Relaxed structures: SnSb2Te4

Sheets with different numbers of (0001) layers were taken from layered SnSb2Te4, stacked as in the bulk. Each sheet stands free in vacuum, and its atoms and in-plane lattice relaxed.

SnSb2Te4 (R-3m), relaxed in rev-vdW-DF2 (Quantum ESPRESSO):
{"group": "R-3m", "cell": {"a": 4.363, "c": 41.555}, "sites": [["Sb", "6c", 0, 0, 0.4264], ["Sn", "3a", 0, 0, 0], ["Te", "6c", 0, 0, 0.1332], ["Te", "6c", 0, 0, 0.2879]]}

A sheet of SnSb2Te4 (R-3m), 2 layers, relaxed in rev-vdW-DF2 (Quantum ESPRESSO):
14
Lattice="4.3434 0 0 -2.1717 3.7615 0 0 0 37.9449" pbc="T T F"
Te 0 0 6.431
Sb 2.172 1.254 8.092
Te 0 2.508 10.09
Sn 0 0 11.985
Te 2.172 1.254 13.897
Sb 0 2.508 15.881
Te 0 0 17.567
Te 2.172 1.254 20.378
Sb 0 2.508 22.064
Te 0 0 24.048
Sn 2.172 1.254 25.96
Te 0 2.508 27.855
Sb 0 0 29.853
Te 2.172 1.254 31.514
